Relaxed structures: ZrTiAs2

Films of ZrTiAs2 with (11-20) faces were cut to different thicknesses. Each has the bulk's composition, and bare surfaces. Indices refer to the conventional cell of the ordered crystal (P-3m1). The in-plane lattice was held at the bulk's, and all atoms relaxed.

ZrTiAs2 (P-3m1), relaxed in PBEsol:
{"group": "P-3m1", "cell": {"a": 3.695, "c": 12.392}, "sites": [["As", "1a", 0, 0, 0], ["As", "1b", 0, 0, 0.5], ["As", "2d", "1/3", "2/3", 0.7346], ["Ti", "2d", "1/3", "2/3", 0.3909], ["Zr", "2d", "1/3", "2/3", 0.1245]]}

ZrTiAs2 (P-3m1), relaxed in r2SCAN:
{"group": "P-3m1", "cell": {"a": 3.741, "c": 12.47}, "sites": [["As", "1a", 0, 0, 0], ["As", "1b", 0, 0, 0.5], ["As", "2d", "1/3", "2/3", 0.7354], ["Ti", "2d", "1/3", "2/3", 0.3905], ["Zr", "2d", "1/3", "2/3", 0.1247]]}

The (11-20) surface of ZrTiAs2 (P-3m1), 3.7 Å film, relaxed in PBEsol:
16
Lattice="12.3923 0 0 0 6.4005 0 0 0 14.8477" pbc="T T F"
As 0 3.2 6.119
As 3.289 0.101 6.183
As 6.196 3.2 6.23
As 9.103 6.299 6.183
Zr 10.767 1.548 7.363
Ti 7.664 1.551 7.367
Ti 4.728 4.849 7.367
Zr 1.625 4.852 7.363
Ti 4.728 1.649 7.481
Zr 1.625 1.652 7.484
Zr 10.767 4.748 7.484
Ti 7.664 4.751 7.481
As 6.196 0 8.618
As 0 0 8.729
As 9.103 3.099 8.665
As 3.289 3.301 8.665

The (11-20) surface of ZrTiAs2 (P-3m1), 3.7 Å film, relaxed in r2SCAN (doubtful):
16
Lattice="12.4694 0 0 0 6.4797 0 0 0 14.8477" pbc="T T F"
As 0 3.24 6.13
As 3.312 0 6.184
As 9.158 0 6.184
As 6.235 3.24 6.224
Zr 1.642 1.62 7.424
Ti 4.763 1.62 7.424
Ti 7.707 1.62 7.424
Zr 10.828 1.62 7.424
Zr 1.642 4.86 7.424
Ti 4.763 4.86 7.424
Ti 7.707 4.86 7.424
Zr 10.828 4.86 7.424
As 6.235 0 8.624
As 0 0 8.718
As 3.312 3.24 8.664
As 9.158 3.24 8.664

The (11-20) surface of ZrTiAs2 (P-3m1), 5.5 Å film, relaxed in PBEsol:
24
Lattice="12.3923 0 0 0 6.4005 0 0 0 16.6955" pbc="T T F"
As 0 3.2 6.228
As 6.196 3.2 6.345
As 3.281 0.821 6.502
As 9.111 5.58 6.502
Zr 10.848 1.154 6.7
Zr 1.545 5.247 6.7
Ti 7.592 1.186 6.813
Ti 4.801 5.214 6.813
As 0 0 8.348
As 6.196 0 8.348
Zr 1.55 2.045 8.348
Ti 4.788 2.036 8.348
As 9.168 2.295 8.348
As 3.224 4.106 8.348
Ti 7.604 4.364 8.348
Zr 10.842 4.356 8.348
Ti 7.592 1.186 9.883
Ti 4.801 5.214 9.883
Zr 10.848 1.154 9.996
Zr 1.545 5.247 9.996
As 3.281 0.821 10.193
As 9.111 5.58 10.193
As 6.196 3.2 10.351
As 0 3.2 10.468

The (11-20) surface of ZrTiAs2 (P-3m1), 5.5 Å film, relaxed in r2SCAN:
24
Lattice="12.4694 0 0 0 6.4797 0 0 0 16.6955" pbc="T T F"
As 0 3.24 6.234
As 3.299 0.792 6.433
As 6.235 3.24 6.364
As 9.171 5.688 6.433
Zr 10.912 1.193 6.703
Zr 1.557 5.287 6.703
Ti 7.651 1.223 6.832
Ti 4.818 5.257 6.832
As 0 0 8.348
As 6.235 0 8.348
Zr 1.589 2.024 8.348
Ti 4.787 2.02 8.348
As 9.236 2.369 8.348
As 3.233 4.11 8.348
Ti 7.682 4.46 8.348
Zr 10.881 4.456 8.348
Ti 7.651 1.223 9.864
Ti 4.818 5.257 9.864
Zr 10.912 1.193 9.993
Zr 1.557 5.287 9.993
As 3.299 0.792 10.262
As 6.235 3.24 10.331
As 9.171 5.688 10.262
As 0 3.24 10.462

The (11-20) surface of ZrTiAs2 (P-3m1), 7.4 Å film, relaxed in PBEsol:
32
Lattice="12.3923 0 0 0 6.4005 0 0 0 18.5432" pbc="T T F"
As 0 3.2 6.138
As 6.196 3.2 6.307
As 3.291 0.763 6.48
As 9.101 5.638 6.48
Zr 10.864 1.163 6.791
Zr 1.529 5.237 6.791
Ti 7.55 1.183 6.955
Ti 4.842 5.217 6.955
Zr 1.546 2.09 8.151
Ti 4.767 2.063 8.167
Ti 7.625 4.337 8.167
Zr 10.846 4.311 8.151
As 0 0 8.484
As 9.164 2.228 8.469
As 3.229 4.172 8.469
As 6.196 0 8.576
As 6.196 3.2 9.967
As 3.229 0.972 10.074
As 0 3.2 10.059
As 9.164 5.428 10.074
Ti 7.625 1.137 10.376
Zr 10.846 1.11 10.392
Zr 1.546 5.29 10.392
Ti 4.767 5.264 10.376
Ti 4.842 2.017 11.588
Ti 7.55 4.383 11.588
Zr 1.529 2.037 11.752
Zr 10.864 4.363 11.752
As 9.101 2.437 12.064
As 3.291 3.963 12.064
As 6.196 0 12.236
As 0 0 12.406

The (11-20) surface of ZrTiAs2 (P-3m1), 7.4 Å film, relaxed in r2SCAN:
32
Lattice="12.4694 0 0 0 6.4797 0 0 0 18.5432" pbc="T T F"
As 0 3.24 6.129
As 6.235 3.24 6.3
As 3.31 0.747 6.415
As 9.159 5.733 6.415
Zr 10.927 1.191 6.77
Zr 1.543 5.289 6.77
Ti 7.604 1.211 6.942
Ti 4.866 5.269 6.942
Zr 1.573 2.091 8.131
Ti 4.783 2.065 8.141
Ti 7.687 4.414 8.141
Zr 10.896 4.389 8.131
As 9.226 2.274 8.442
As 3.243 4.206 8.442
As 0 0 8.468
As 6.235 0 8.561
As 6.235 3.24 9.982
As 3.243 0.966 10.101
As 0 3.24 10.075
As 9.226 5.514 10.101
Zr 10.896 1.149 10.412
Ti 7.687 1.175 10.402
Zr 1.573 5.331 10.412
Ti 4.783 5.305 10.402
Ti 4.866 2.029 11.601
Ti 7.604 4.451 11.601
Zr 1.543 2.049 11.773
Zr 10.927 4.431 11.773
As 9.159 2.493 12.128
As 3.31 3.986 12.128
As 6.235 0 12.243
As 0 0 12.414

The (11-20) surface of ZrTiAs2 (P-3m1), 9.2 Å film, relaxed in PBEsol:
40
Lattice="12.3923 0 0 0 6.4005 0 0 0 20.391" pbc="T T F"
As 0 3.2 6.186
As 6.196 3.2 6.345
As 3.305 0.831 6.495
As 9.087 5.57 6.495
Zr 10.778 1.185 6.722
Zr 1.614 5.215 6.722
Ti 7.597 1.19 6.883
Ti 4.795 5.211 6.883
Zr 1.552 2.076 8.218
Zr 10.84 4.324 8.218
As 0 0 8.294
Ti 4.803 2.067 8.267
Ti 7.589 4.334 8.267
As 6.196 0 8.445
As 9.148 2.246 8.463
As 3.245 4.155 8.463
Zr 10.896 1.044 10.195
As 3.251 1.074 10.195
Ti 7.581 1.085 10.195
As 0 3.2 10.195
As 6.196 3.2 10.195
Ti 4.811 5.315 10.195
As 9.142 5.326 10.195
Zr 1.497 5.357 10.195
As 6.196 0 11.946
As 9.148 2.246 11.928
As 3.245 4.155 11.928
As 0 0 12.097
Ti 4.803 2.067 12.124
Ti 7.589 4.334 12.124
Zr 1.552 2.076 12.173
Zr 10.84 4.324 12.173
Ti 7.597 1.19 13.508
Ti 4.795 5.211 13.508
Zr 10.778 1.185 13.669
Zr 1.614 5.215 13.669
As 3.305 0.831 13.896
As 9.087 5.57 13.896
As 6.196 3.2 14.046
As 0 3.2 14.205

The (11-20) surface of ZrTiAs2 (P-3m1), 9.2 Å film, relaxed in r2SCAN:
40
Lattice="12.4694 0 0 0 6.4797 0 0 0 20.391" pbc="T T F"
As 0 3.24 6.158
As 6.235 3.24 6.331
As 3.321 0.811 6.413
As 9.148 5.668 6.413
Zr 10.847 1.213 6.694
Zr 1.622 5.267 6.694
Ti 7.65 1.216 6.863
Ti 4.82 5.264 6.863
Zr 1.583 2.076 8.174
Ti 4.81 2.062 8.225
Ti 7.659 4.417 8.225
Zr 10.886 4.404 8.174
As 0 0 8.275
As 6.235 0 8.424
As 9.21 2.289 8.433
As 3.259 4.191 8.433
As 3.26 1.066 10.195
Ti 7.637 1.101 10.195
Zr 10.956 1.069 10.195
As 0 3.24 10.195
As 6.235 3.24 10.195
Zr 1.513 5.411 10.195
Ti 4.832 5.379 10.195
As 9.209 5.413 10.195
As 6.235 0 11.967
As 9.21 2.289 11.958
As 3.259 4.191 11.958
As 0 0 12.115
Zr 1.583 2.076 12.217
Ti 4.81 2.062 12.166
Ti 7.659 4.417 12.166
Zr 10.886 4.404 12.217
Ti 7.65 1.216 13.528
Ti 4.82 5.264 13.528
Zr 10.847 1.213 13.697
Zr 1.622 5.267 13.697
As 3.321 0.811 13.978
As 9.148 5.668 13.978
As 6.235 3.24 14.06
As 0 3.24 14.233
